Relaxed structures: ScHf3Al8

One point defect at a time was put into ScHf3Al8: Sc-on-Hf antisite (next to 12 Al, 3 Hf and 1 Sc); Hf vacancy (next to 12 Al, 1 Hf and 3 Sc). The perfect cell has 36 atoms. Its lattice was held, and the atoms relaxed.

A neutral Sc-on-Hf antisite (next to 12 Al, 3 Hf and 1 Sc) in ScHf3Al8 (P3m1), 36-atom cell, relaxed in r2SCAN:
{"group": "P31m", "cell": {"a": 9.084, "c": 8.699}, "sites": [["Al", "3c", 0, 0.4958, 0.1861], ["Al", "3c", 0, 0.6656, 0.4344], ["Al", "3c", 0, 0.6667, 0.9339], ["Al", "3c", 0, 0.8367, 0.6834], ["Al", "6d", 0.1634, 0.3348, 0.1853], ["Al", "6d", 0.1702, 0.6663, 0.6828], ["Hf", "2b", "1/3", "2/3", 0.3694], ["Hf", "3c", 0, 0.3332, 0.866], ["Hf", "3c", 0, 0.3352, 0.5007], ["Sc", "1a", 0, 0, 0.3686], ["Sc", "1a", 0, 0, 0.9998], ["Sc", "2b", "1/3", "2/3", 0.0003]]}

A neutral Sc-on-Hf antisite (next to 12 Al, 3 Hf and 1 Sc) in ScHf3Al8 (P3m1), 36-atom cell, relaxed in PBEsol:
{"group": "P31m", "cell": {"a": 9.05, "c": 8.676}, "sites": [["Al", "3c", 0, 0.4957, 0.8141], ["Al", "3c", 0, 0.6657, 0.5656], ["Al", "3c", 0, 0.6667, 0.066], ["Al", "3c", 0, 0.8369, 0.3166], ["Al", "6d", 0.1633, 0.3347, 0.8147], ["Al", "6d", 0.1703, 0.6663, 0.3171], ["Hf", "2b", "1/3", "2/3", 0.6308], ["Hf", "3c", 0, 0.3332, 0.1341], ["Hf", "3c", 0, 0.3352, 0.4993], ["Sc", "1a", 0, 0, 0.6315], ["Sc", "1a", 0, 0, 0], ["Sc", "2b", "1/3", "2/3", 0.9995]]}

A neutral Hf vacancy (next to 12 Al, 1 Hf and 3 Sc) in ScHf3Al8 (P3m1), 36-atom cell, relaxed in r2SCAN:
{"group": "P31m", "cell": {"a": 9.084, "c": 8.699}, "sites": [["Al", "3c", 0, 0.164, 0.1922], ["Al", "3c", 0, 0.3351, 0.4348], ["Al", "3c", 0, 0.342, 0.9342], ["Al", "3c", 0, 0.506, 0.6812], ["Al", "6d", 0.1662, 0.8281, 0.6805], ["Al", "6d", 0.1702, 0.5059, 0.1861], ["Hf", "1a", 0, 0, 0.5078], ["Hf", "2b", "1/3", "2/3", 0.4973], ["Hf", "2b", "1/3", "2/3", 0.8666], ["Hf", "3c", 0, 0.6685, 0.3706], ["Sc", "3c", 0, 0.6793, 0.9966]]}

A neutral Hf vacancy (next to 12 Al, 1 Hf and 3 Sc) in ScHf3Al8 (P3m1), 36-atom cell, relaxed in PBEsol:
{"group": "P31m", "cell": {"a": 9.05, "c": 8.676}, "sites": [["Al", "3c", 0, 0.1639, 0.8083], ["Al", "3c", 0, 0.335, 0.5651], ["Al", "3c", 0, 0.3419, 0.0658], ["Al", "3c", 0, 0.5059, 0.3188], ["Al", "6d", 0.1658, 0.8281, 0.319], ["Al", "6d", 0.1702, 0.506, 0.814], ["Hf", "1a", 0, 0, 0.4928], ["Hf", "2b", "1/3", "2/3", 0.1336], ["Hf", "2b", "1/3", "2/3", 0.5028], ["Hf", "3c", 0, 0.6685, 0.6294], ["Sc", "3c", 0, 0.679, 0.0032]]}
